Relaxed structures: In2GaAlN4

In In2GaAlN4, one Ga atom in 4 was replaced by Si or Pb. All runs used one cell of 32 atoms, in which the atoms and the lattice relaxed.

Si substituting for Ga in In2GaAlN4 (Pm), 1 in 4, relaxed in PBE (VASP):
32
Lattice="-5.4637 0 5.862 5.467 0 5.865 -5.4654 6.662 -0.0015" pbc="T T T"
N -3.219 5.157 1.147
Ga -2.707 3.345 2.016
N -0.777 0 2.139
N -0.745 3.332 2.145
N 1.959 0 3.605
Al 0.023 0 3.846
N -3.551 3.322 3.783
Al -5.448 3.332 3.885
Al 0.018 3.33 3.886
N -0.503 1.648 4.732
N -5.969 5.014 4.731
N -0.514 4.993 4.749
In -2.716 1.633 4.834
In 2.748 1.664 4.83
In -8.182 5.029 4.833
In -2.717 4.998 4.829
In -5.452 1.654 6.879
In -0.017 1.653 6.876
N 2.172 1.683 6.925
In -5.482 5.009 6.874
N -3.293 4.979 6.924
In 0.013 5.008 6.881
N -3.217 1.505 7.01
Ga 2.737 0 7.85
Si -2.717 0 7.869
Ga -2.705 3.317 7.88
N -0.936 0 8.037
N -0.744 3.33 8.009
N 1.864 0 9.602
N -3.549 3.34 9.647
Al -0.027 0 9.752
N -0.513 1.669 10.613

Pb substituting for Ga in In2GaAlN4 (Pm), 1 in 4, relaxed in PBE (VASP):
32
Lattice="-5.5211 0 5.9095 5.5482 0 5.9348 -5.5346 6.7893 -0.0126" pbc="T T T"
N -3.425 4.866 0.963
Ga -2.75 3.35 2.02
N -0.736 0 2.18
N -0.777 3.42 2.168
N -3.552 0 3.843
N -3.61 3.422 3.785
Al -5.521 3.389 3.896
Al 0.014 3.401 3.909
Al -0.031 0 3.967
N 1.868 0 4.037
In -2.747 1.74 4.833
N -0.537 1.72 4.789
In -8.282 5.05 4.821
N -6.072 5.069 4.777
N -0.525 5.101 4.767
In 2.797 1.728 4.922
In -2.738 5.062 4.909
In -5.595 1.723 6.924
In 0.084 1.734 6.923
N -3.412 1.923 6.885
In -5.45 5.055 6.911
In -0.06 5.066 6.937
N 2.28 1.675 7.037
N -3.255 5.114 7.025
Pb -2.76 0 7.893
Ga -2.736 3.44 7.942
Ga 2.809 0 7.969
N -0.516 0 8.064
N -0.764 3.369 8.091
N -3.596 3.367 9.707
Al 0.089 0 9.866
N -0.511 1.688 10.689
